Relaxed structures: Zr3N2

In Zr3N2, every Zr atom was replaced by Ge, Mo or Hf. Each began in the structure of Zr3N2, and the atoms and the lattice relaxed within its symmetry.

Zr3N2 (R3m), relaxed in r2SCAN+rVV10 (VASP):
{"group": "R3m", "cell": {"a": 3.233, "c": 24.033}, "sites": [["N", "3a", 0, 0, 0.3872], ["N", "3a", 0, 0, 0.5027], ["Zr", "3a", 0, 0, 0.0005], ["Zr", "3a", 0, 0, 0.2215], ["Zr", "3a", 0, 0, 0.7769]]}

Ge3N2 (R3m), unstable to distortion according to a learned potential, relaxed in PBEsol (Quantum ESPRESSO):
{"group": "R3m", "cell": {"a": 2.988, "c": 25.892}, "sites": [["Ge", "3a", 0, 0, 0.0081], ["Ge", "3a", 0, 0, 0.2225], ["Ge", "3a", 0, 0, 0.7701], ["N", "3a", 0, 0, 0.4705], ["N", "3a", 0, 0, 0.6399]]}

Ge3N2 (R3m), unstable to distortion according to a learned potential, relaxed in r2SCAN+rVV10 (VASP):
{"group": "R3m", "cell": {"a": 2.985, "c": 26.484}, "sites": [["Ge", "3a", 0, 0, 0.2304], ["Ge", "3a", 0, 0, 0.777], ["Ge", "3a", 0, 0, 0.9915], ["N", "3a", 0, 0, 0.358], ["N", "3a", 0, 0, 0.532]]}

Mo3N2 (R3m), relaxed in PBEsol (Quantum ESPRESSO):
{"group": "R3m", "cell": {"a": 2.873, "c": 22.995}, "sites": [["Mo", "3a", 0, 0, 0.0063], ["Mo", "3a", 0, 0, 0.2219], ["Mo", "3a", 0, 0, 0.7712], ["N", "3a", 0, 0, 0.4979], ["N", "3a", 0, 0, 0.6138]]}

Mo3N2 (R3m), relaxed in r2SCAN+rVV10 (VASP):
{"group": "R3m", "cell": {"a": 2.878, "c": 23.37}, "sites": [["Mo", "3a", 0, 0, 0.0069], ["Mo", "3a", 0, 0, 0.222], ["Mo", "3a", 0, 0, 0.7706], ["N", "3a", 0, 0, 0.4982], ["N", "3a", 0, 0, 0.6133]]}

Hf3N2 (R3m), relaxed in PBE (VASP):
{"group": "R3m", "cell": {"a": 3.189, "c": 23.821}, "sites": [["Hf", "3a", 0, 0, 0.2226], ["Hf", "3a", 0, 0, 0.777], ["Hf", "3a", 0, 0, 0.9992], ["N", "3a", 0, 0, 0.3875], ["N", "3a", 0, 0, 0.5026]]}

Hf3N2 (R3m), relaxed in PBEsol (Quantum ESPRESSO):
{"group": "R3m", "cell": {"a": 3.161, "c": 23.607}, "sites": [["Hf", "3a", 0, 0, 0.2225], ["Hf", "3a", 0, 0, 0.777], ["Hf", "3a", 0, 0, 0.9993], ["N", "3a", 0, 0, 0.3875], ["N", "3a", 0, 0, 0.5025]]}

Hf3N2 (R3m), relaxed in r2SCAN+rVV10 (VASP):
{"group": "R3m", "cell": {"a": 3.17, "c": 23.657}, "sites": [["Hf", "3a", 0, 0, 0.0008], ["Hf", "3a", 0, 0, 0.2231], ["Hf", "3a", 0, 0, 0.7773], ["N", "3a", 0, 0, 0.4973], ["N", "3a", 0, 0, 0.6126]]}
